Hexagonal SrAl2HfO6 from first principles

The starting structure is that of YLuO3 (P6_3/mmc), with Y replaced by Al and Lu replaced by equal parts of Sr and Hf in one ordered arrangement.

Method
We optimised the atoms and lattice with plane-wave PBEsol in VASP, keeping the symmetry. For comparison we relaxed it with the machine-learned potential PET-OMat-S.

Computing times, on virtual CPUs of a shared AMD EPYC server
Method | k-points | One run
PBEsol (VASP) | 10×10×3 | 1.7 min on 1 CPU
r2SCAN (VASP) | 10×10×3 | 2 min on 4 CPUs
rMS-RPBEl (VASP) | 10×10×3 | 4.3 min on 1 CPU
PET-OMat-S | n/a | under 1 s on 1 CPU
One run is the wall time to compute the 10-atom cell from scratch, at fixed geometry with those k-points, plus any analysis of its bands, orbitals and charges, which differs between methods.

A machine-learned potential finds that this structure, once disturbed, distorts and gains at least 713 meV per atom. The density of states is a broadened average over interpolated bands, and can be 20% or more from the value at the Fermi level itself.

Structure
The crystal is hexagonal, P-6m2 (No. 187), with a = 3.456 Å, c = 12.604 Å. Its sites are O 2i (2/3, 1/3, 0.2921), 1b (0, 0, 1/2), 1a (0, 0, 0), 2h (1/3, 2/3, 0.1613); Al 2g (0, 0, 0.2457); Sr 1f (2/3, 1/3, 1/2); Hf 1c (1/3, 2/3, 0).

Stability
At 0 K, PET-OMat-S finds it unstable, with imaginary vibration at the zone centre (down to 327i cm⁻¹).

Properties
Formation energy (eV/atom): PBEsol gives −2.311
Volume per atom (Å³): PBEsol gives 13.03, PET-OMat-S gives 13.56
Density of states at E_F (states/eV per atom): PBEsol gives 0.13

It has no band gap in PBEsol, and the states at the Fermi level are mainly O p and Hf d.